Relaxed structures: ScCoC2

In ScCoC2, every Co atom was replaced by Ni or Pt. Each began in the structure of ScCoC2, and the atoms and the lattice relaxed within its symmetry.

ScCoC2 (P4/nmm), relaxed in optB88-vdW (VASP):
{"group": "P4/nmm", "origin": 2, "cell": {"a": 3.361, "c": 7.177}, "sites": [["C", "2c", 0.25, 0.25, 0.151], ["C", "2c", 0.25, 0.25, 0.3475], ["Co", "2a", 0.25, 0.75, 0], ["Sc", "2c", 0.25, 0.25, 0.6541]]}

ScCoC2 (P4/nmm), relaxed in OFR2 (VASP):
{"group": "P4/nmm", "origin": 2, "cell": {"a": 3.333, "c": 7.173}, "sites": [["C", "2c", 0.25, 0.25, 0.1489], ["C", "2c", 0.25, 0.25, 0.3484], ["Co", "2a", 0.25, 0.75, 0], ["Sc", "2c", 0.25, 0.25, 0.6545]]}

ScNiC2 (P4/nmm), relaxed in optB88-vdW (VASP):
{"group": "P4/nmm", "origin": 2, "cell": {"a": 3.369, "c": 7.269}, "sites": [["C", "2c", 0.25, 0.25, 0.1654], ["C", "2c", 0.25, 0.25, 0.3539], ["Ni", "2a", 0.25, 0.75, 0], ["Sc", "2c", 0.25, 0.25, 0.6568]]}

ScNiC2 (P4/nmm), relaxed in OFR2 (VASP):
{"group": "P4/nmm", "origin": 2, "cell": {"a": 3.338, "c": 7.255}, "sites": [["C", "2c", 0.25, 0.25, 0.1631], ["C", "2c", 0.25, 0.25, 0.3547], ["Ni", "2a", 0.25, 0.75, 0], ["Sc", "2c", 0.25, 0.25, 0.6572]]}

ScPtC2 (P4/nmm), unstable to distortion according to a learned potential, relaxed in r2SCAN (our DFT code):
{"group": "P4/nmm", "origin": 2, "cell": {"a": 3.649, "c": 7.415}, "sites": [["C", "2c", 0.25, 0.25, 0.1824], ["C", "2c", 0.25, 0.25, 0.3638], ["Pt", "2a", 0.25, 0.75, 0], ["Sc", "2c", 0.25, 0.25, 0.6537]]}

ScPtC2 (P4/nmm), unstable to distortion according to a learned potential, relaxed in PBEsol (our DFT code):
{"group": "P4/nmm", "origin": 2, "cell": {"a": 3.63, "c": 7.359}, "sites": [["C", "2c", 0.25, 0.25, 0.18], ["C", "2c", 0.25, 0.25, 0.3637], ["Pt", "2a", 0.25, 0.75, 0], ["Sc", "2c", 0.25, 0.25, 0.6537]]}

ScPtC2 (P4/nmm), unstable to distortion according to a learned potential, relaxed in optB88-vdW (VASP):
{"group": "P4/nmm", "origin": 2, "cell": {"a": 3.676, "c": 7.428}, "sites": [["C", "2c", 0.25, 0.25, 0.1837], ["C", "2c", 0.25, 0.25, 0.3648], ["Pt", "2a", 0.25, 0.75, 0], ["Sc", "2c", 0.25, 0.25, 0.6544]]}

ScPtC2 (P4/nmm), unstable to distortion according to a learned potential, relaxed in r2SCAN+rVV10 (VASP):
{"group": "P4/nmm", "origin": 2, "cell": {"a": 3.644, "c": 7.411}, "sites": [["C", "2c", 0.25, 0.25, 0.1823], ["C", "2c", 0.25, 0.25, 0.3642], ["Pt", "2a", 0.25, 0.75, 0], ["Sc", "2c", 0.25, 0.25, 0.6546]]}

ScPtC2 (P4/nmm), unstable to distortion according to a learned potential, relaxed in OFR2 (VASP):
{"group": "P4/nmm", "origin": 2, "cell": {"a": 3.638, "c": 7.415}, "sites": [["C", "2c", 0.25, 0.25, 0.1812], ["C", "2c", 0.25, 0.25, 0.3649], ["Pt", "2a", 0.25, 0.75, 0], ["Sc", "2c", 0.25, 0.25, 0.6536]]}

ScPtC2 (P4/nmm), unstable to distortion according to a learned potential, relaxed in HSE06 (our DFT code):
{"group": "P4/nmm", "origin": 2, "cell": {"a": 3.64, "c": 7.375}, "sites": [["C", "2c", 0.25, 0.25, 0.1816], ["C", "2c", 0.25, 0.25, 0.3634], ["Pt", "2a", 0.25, 0.75, 0], ["Sc", "2c", 0.25, 0.25, 0.6539]]}

ScPtC2 (P4/nmm), held on the lattice of ScCoC2, relaxed in r2SCAN (our DFT code):
{"group": "P4/nmm", "origin": 2, "cell": {"a": 3.338, "c": 7.175}, "sites": [["C", "2c", 0.25, 0.25, 0.1925], ["C", "2c", 0.25, 0.25, 0.3763], ["Pt", "2a", 0.25, 0.75, 0], ["Sc", "2c", 0.25, 0.25, 0.6611]]}

ScPtC2 (P4/nmm), held on the lattice of ScCoC2, relaxed in PBEsol (our DFT code):
{"group": "P4/nmm", "origin": 2, "cell": {"a": 3.326, "c": 7.105}, "sites": [["C", "2c", 0.25, 0.25, 0.1915], ["C", "2c", 0.25, 0.25, 0.3777], ["Pt", "2a", 0.25, 0.75, 0], ["Sc", "2c", 0.25, 0.25, 0.6626]]}

ScPtC2 (P4/nmm), held on the lattice of ScCoC2, relaxed in optB88-vdW (VASP):
{"group": "P4/nmm", "origin": 2, "cell": {"a": 3.361, "c": 7.177}, "sites": [["C", "2c", 0.25, 0.25, 0.1937], ["C", "2c", 0.25, 0.25, 0.3775], ["Pt", "2a", 0.25, 0.75, 0], ["Sc", "2c", 0.25, 0.25, 0.6619]]}

ScPtC2 (P4/nmm), held on the lattice of ScCoC2, relaxed in r2SCAN+rVV10 (VASP):
{"group": "P4/nmm", "origin": 2, "cell": {"a": 3.336, "c": 7.17}, "sites": [["C", "2c", 0.25, 0.25, 0.1925], ["C", "2c", 0.25, 0.25, 0.3767], ["Pt", "2a", 0.25, 0.75, 0], ["Sc", "2c", 0.25, 0.25, 0.6616]]}

ScPtC2 (P4/nmm), held on the lattice of ScCoC2, relaxed in OFR2 (VASP):
{"group": "P4/nmm", "origin": 2, "cell": {"a": 3.333, "c": 7.173}, "sites": [["C", "2c", 0.25, 0.25, 0.1923], ["C", "2c", 0.25, 0.25, 0.3781], ["Pt", "2a", 0.25, 0.75, 0], ["Sc", "2c", 0.25, 0.25, 0.6618]]}

ScPtC2 (P4/nmm), held on the lattice of ScCoC2, relaxed in HSE06 (our DFT code):
{"group": "P4/nmm", "origin": 2, "cell": {"a": 3.336, "c": 7.098}, "sites": [["C", "2c", 0.25, 0.25, 0.1913], ["C", "2c", 0.25, 0.25, 0.3763], ["Pt", "2a", 0.25, 0.75, 0], ["Sc", "2c", 0.25, 0.25, 0.6619]]}
